Relaxed structures: La2W3O12

In La2W3O12, one W atom in 6 (4-fold site) was replaced by Fe or Pt. All runs used one cell of 34 atoms, in which the atoms and the lattice relaxed.

La2W3O12 (C2/c), relaxed in r2SCAN+rVV10:
{"group": "C2/c", "cell": {"a": 7.849, "b": 11.755, "c": 11.643, "beta": 109.38}, "sites": [["La", "8f", 0.1814, 0.1258, 0.597], ["O", "8f", 0.0153, 0.0404, 0.3865], ["O", "8f", 0.0681, 0.2986, 0.4605], ["O", "8f", 0.1177, 0.2134, 0.9234], ["O", "8f", 0.1361, 0.4611, 0.9392], ["O", "8f", 0.1923, 0.2054, 0.2773], ["O", "8f", 0.217, 0.4274, 0.1897], ["W", "4e", 0, 0.1189, 0.25], ["W", "8f", 0.1546, 0.3546, 0.0474]]}

Fe substituting for W (4-fold site) in La2W3O12 (C2/c), 1 in 6, spin-polarized, relaxed in HSE06:
{"group": "C2", "cell": {"a": 7.953, "b": 11.953, "c": 11.466, "beta": 108.6}, "sites": [["Fe", "2b", 0, 0.8819, 0.5], ["La", "4c", 0.1795, 0.1267, 0.3476], ["La", "4c", 0.1833, 0.8717, 0.8417], ["O", "4c", 0.01, 0.0396, 0.1375], ["O", "4c", 0.0118, 0.9571, 0.6237], ["O", "4c", 0.0709, 0.304, 0.2193], ["O", "4c", 0.0835, 0.6924, 0.7233], ["O", "4c", 0.1151, 0.7898, 0.1827], ["O", "4c", 0.1242, 0.2093, 0.6834], ["O", "4c", 0.136, 0.5378, 0.1892], ["O", "4c", 0.1427, 0.4591, 0.688], ["O", "4c", 0.1741, 0.8056, 0.5288], ["O", "4c", 0.1862, 0.2027, 0.0302], ["O", "4c", 0.2047, 0.5906, 0.4389], ["O", "4c", 0.2195, 0.4146, 0.9394], ["W", "2a", 0, 0.1164, 0], ["W", "4c", 0.1429, 0.6482, 0.2892], ["W", "4c", 0.1532, 0.3516, 0.7916]]}

Fe substituting for W (4-fold site) in La2W3O12 (C2/c), 1 in 6, spin-polarized, relaxed in PBEsol:
{"group": "C2", "cell": {"a": 7.914, "b": 11.825, "c": 11.384, "beta": 108.54}, "sites": [["Fe", "2b", 0, 0.8795, 0.5], ["La", "4c", 0.1778, 0.1267, 0.3481], ["La", "4c", 0.1822, 0.8728, 0.842], ["O", "4c", 0.0133, 0.0398, 0.1398], ["O", "4c", 0.0143, 0.9569, 0.6256], ["O", "4c", 0.0719, 0.3033, 0.218], ["O", "4c", 0.0861, 0.693, 0.7236], ["O", "4c", 0.1136, 0.7899, 0.1798], ["O", "4c", 0.1241, 0.2093, 0.6817], ["O", "4c", 0.1334, 0.536, 0.1858], ["O", "4c", 0.1416, 0.4606, 0.6855], ["O", "4c", 0.1767, 0.8012, 0.5263], ["O", "4c", 0.188, 0.2057, 0.0266], ["O", "4c", 0.2036, 0.585, 0.4393], ["O", "4c", 0.221, 0.421, 0.9409], ["W", "2a", 0, 0.1179, 0], ["W", "4c", 0.1418, 0.6471, 0.2892], ["W", "4c", 0.1538, 0.353, 0.7929]]}

Fe substituting for W (4-fold site) in La2W3O12 (C2/c), 1 in 6, spin-polarized, relaxed in r2SCAN:
{"group": "C2", "cell": {"a": 7.933, "b": 11.906, "c": 11.427, "beta": 108.39}, "sites": [["Fe", "2b", 0, 0.8799, 0.5], ["La", "4c", 0.179, 0.1265, 0.3496], ["La", "4c", 0.1831, 0.8727, 0.8434], ["O", "4c", 0.0138, 0.0402, 0.1386], ["O", "4c", 0.0157, 0.9566, 0.6249], ["O", "4c", 0.0708, 0.3029, 0.2182], ["O", "4c", 0.0848, 0.6933, 0.7234], ["O", "4c", 0.115, 0.7896, 0.1792], ["O", "4c", 0.1251, 0.2094, 0.6804], ["O", "4c", 0.1341, 0.5376, 0.1857], ["O", "4c", 0.1415, 0.4591, 0.6851], ["O", "4c", 0.1757, 0.8025, 0.5246], ["O", "4c", 0.1872, 0.205, 0.0257], ["O", "4c", 0.2004, 0.5845, 0.4375], ["O", "4c", 0.2173, 0.4209, 0.9387], ["W", "2a", 0, 0.1182, 0], ["W", "4c", 0.1421, 0.6471, 0.2891], ["W", "4c", 0.1536, 0.3528, 0.7923]]}

Fe substituting for W (4-fold site) in La2W3O12 (C2/c), 1 in 6, spin-polarized, relaxed in r2SCAN+rVV10:
{"group": "C2", "cell": {"a": 7.879, "b": 11.828, "c": 11.302, "beta": 108.01}, "sites": [["Fe", "2b", 0, 0.8782, 0.5], ["La", "4c", 0.1781, 0.1263, 0.3518], ["La", "4c", 0.1826, 0.8732, 0.8452], ["O", "4c", 0.0172, 0.041, 0.1398], ["O", "4c", 0.0197, 0.9565, 0.6258], ["O", "4c", 0.0712, 0.3021, 0.2179], ["O", "4c", 0.0869, 0.6934, 0.7241], ["O", "4c", 0.115, 0.7891, 0.1758], ["O", "4c", 0.1262, 0.2097, 0.6766], ["O", "4c", 0.1336, 0.538, 0.182], ["O", "4c", 0.1419, 0.4584, 0.682], ["O", "4c", 0.1761, 0.8006, 0.5199], ["O", "4c", 0.188, 0.2074, 0.0209], ["O", "4c", 0.1943, 0.5787, 0.4361], ["O", "4c", 0.214, 0.4266, 0.9378], ["W", "2a", 0, 0.1204, 0], ["W", "4c", 0.1408, 0.646, 0.2889], ["W", "4c", 0.1536, 0.3537, 0.7926]]}

Pt substituting for W (4-fold site) in La2W3O12 (C2/c), 1 in 6, relaxed in HSE06:
{"group": "C2", "cell": {"a": 8.085, "b": 11.685, "c": 11.245, "beta": 108.2}, "sites": [["La", "4c", 0.148, 0.1231, 0.3512], ["La", "4c", 0.2053, 0.8813, 0.8309], ["O", "4c", 0.0176, 0.0402, 0.8635], ["O", "4c", 0.0385, 0.9487, 0.6238], ["O", "4c", 0.047, 0.3082, 0.2255], ["O", "4c", 0.0769, 0.7173, 0.6628], ["O", "4c", 0.0983, 0.7988, 0.1991], ["O", "4c", 0.102, 0.5583, 0.1955], ["O", "4c", 0.1391, 0.2079, 0.6734], ["O", "4c", 0.1615, 0.4736, 0.6927], ["O", "4c", 0.1847, 0.1995, 0.0547], ["O", "4c", 0.196, 0.5633, 0.4465], ["O", "4c", 0.2107, 0.7841, 0.4886], ["O", "4c", 0.2368, 0.41, 0.942], ["Pt", "2b", 0, 0.8349, 0.5], ["W", "2a", 0, 0.1134, 0], ["W", "4c", 0.1352, 0.6563, 0.3172], ["W", "4c", 0.1764, 0.355, 0.788]]}

Pt substituting for W (4-fold site) in La2W3O12 (C2/c), 1 in 6, relaxed in PBEsol:
{"group": "C2", "cell": {"a": 8.071, "b": 11.517, "c": 11.207, "beta": 108.56}, "sites": [["La", "4c", 0.1459, 0.123, 0.3522], ["La", "4c", 0.2077, 0.8829, 0.8313], ["O", "4c", 0.0146, 0.0396, 0.8598], ["O", "4c", 0.0386, 0.9514, 0.6244], ["O", "4c", 0.0446, 0.3073, 0.2226], ["O", "4c", 0.0796, 0.717, 0.662], ["O", "4c", 0.0943, 0.7993, 0.1978], ["O", "4c", 0.1006, 0.5559, 0.1925], ["O", "4c", 0.1393, 0.2073, 0.6727], ["O", "4c", 0.1589, 0.4758, 0.6904], ["O", "4c", 0.1865, 0.2005, 0.0527], ["O", "4c", 0.1951, 0.5576, 0.4469], ["O", "4c", 0.2129, 0.7828, 0.4853], ["O", "4c", 0.2437, 0.416, 0.9443], ["Pt", "2b", 0, 0.8338, 0.5], ["W", "2a", 0, 0.1118, 0], ["W", "4c", 0.1339, 0.6549, 0.3176], ["W", "4c", 0.1793, 0.356, 0.7894]]}

Pt substituting for W (4-fold site) in La2W3O12 (C2/c), 1 in 6, relaxed in r2SCAN:
{"group": "C2", "cell": {"a": 8.086, "b": 11.617, "c": 11.249, "beta": 108.3}, "sites": [["La", "4c", 0.1473, 0.1229, 0.3529], ["La", "4c", 0.2074, 0.8825, 0.8326], ["O", "4c", 0.0132, 0.0402, 0.8612], ["O", "4c", 0.0392, 0.9509, 0.6241], ["O", "4c", 0.044, 0.3066, 0.2221], ["O", "4c", 0.0791, 0.717, 0.6642], ["O", "4c", 0.0961, 0.7986, 0.1962], ["O", "4c", 0.0996, 0.5565, 0.1925], ["O", "4c", 0.1405, 0.2067, 0.6727], ["O", "4c", 0.1594, 0.4729, 0.6898], ["O", "4c", 0.1862, 0.2006, 0.0507], ["O", "4c", 0.1918, 0.5595, 0.4452], ["O", "4c", 0.2118, 0.7838, 0.4864], ["O", "4c", 0.2396, 0.4167, 0.9424], ["Pt", "2b", 0, 0.8351, 0.5], ["W", "2a", 0, 0.1132, 0], ["W", "4c", 0.1333, 0.6546, 0.3162], ["W", "4c", 0.1787, 0.3558, 0.7896]]}

Pt substituting for W (4-fold site) in La2W3O12 (C2/c), 1 in 6, relaxed in r2SCAN+rVV10:
{"group": "C2", "cell": {"a": 8.055, "b": 11.509, "c": 11.189, "beta": 108.51}, "sites": [["La", "4c", 0.1463, 0.1228, 0.3548], ["La", "4c", 0.2099, 0.8835, 0.834], ["O", "4c", 0.0103, 0.0402, 0.8587], ["O", "4c", 0.0408, 0.9523, 0.6242], ["O", "4c", 0.0413, 0.3057, 0.2199], ["O", "4c", 0.0817, 0.7174, 0.6646], ["O", "4c", 0.0929, 0.7984, 0.1938], ["O", "4c", 0.0946, 0.5557, 0.1888], ["O", "4c", 0.1425, 0.2056, 0.673], ["O", "4c", 0.1585, 0.4722, 0.6868], ["O", "4c", 0.1871, 0.2009, 0.0481], ["O", "4c", 0.188, 0.5562, 0.4434], ["O", "4c", 0.2118, 0.7837, 0.4842], ["O", "4c", 0.2433, 0.422, 0.9424], ["Pt", "2b", 0, 0.8351, 0.5], ["W", "2a", 0, 0.1122, 0], ["W", "4c", 0.1301, 0.6534, 0.3148], ["W", "4c", 0.181, 0.3563, 0.7904]]}
